ScNbO4 (Cmc21)

This crystal was derived from ScTaO4 (Cmc21; itself made from LaTaO4 by substitution) by replacing Ta by Nb.

Method
The geometry is from PBE (VASP, 520 eV cutoff) under symmetry constraints. Single-point runs followed with r2SCAN (VASP). Values from the machine-learned potential MACE-MPA-0 follow a separate relaxation.

Computing times, on virtual CPUs of a shared server
Method | k-points | One run
PBE (VASP) | 8×8×5 | 2.7 min on 6 CPUs
r2SCAN (VASP) | 8×8×5 | 6.3 min on 8 CPUs
MACE-MPA-0 | n/a | under 1 s on 1 CPU
One run is the wall time to compute the 12-atom cell from scratch, at fixed geometry with those k-points, plus any analysis of its bands, orbitals and charges, which differs between methods.

Properties
Property | Method and value
Band gap (eV) | PBE gives 2.95, r2SCAN gives 3.31
Formation energy (eV/atom) | PBE gives −2.998, MACE-MPA-0 gives −3.061
Volume per atom (Å³) | PBE gives 13.06, MACE-MPA-0 gives 13.23

In PBE the gap is direct; the valence edge is mainly O p; the conduction edge is mainly Nb d.

Stability
At 0 K, MACE-MPA-0 finds it unstable against strain.

Structure
The crystal is orthorhombic (Cmc21). Its primitive cell in extended XYZ format, in Å:
12
Lattice="8.0746 0 1.849 -8.0746 0 1.849 0 -5.2485 0" pbc="T T T"
O 6.356 -4.344 1.849
O -6.356 -1.719 1.849
O -0.07 -0.107 1.849
O 0.07 -2.731 1.849
O 3.397 -2.313 1.849
O -3.397 -4.937 1.849
O 2.722 -4.924 1.849
O -2.722 -2.3 1.849
Sc 4.652 -0.665 1.849
Sc -4.652 -3.29 1.849
Nb 1.421 -1.118 1.849
Nb -1.421 -3.742 1.849

Sc has 7 O at 2.07 to 2.57 Å; Nb has 6 O at 1.80 to 2.31 Å.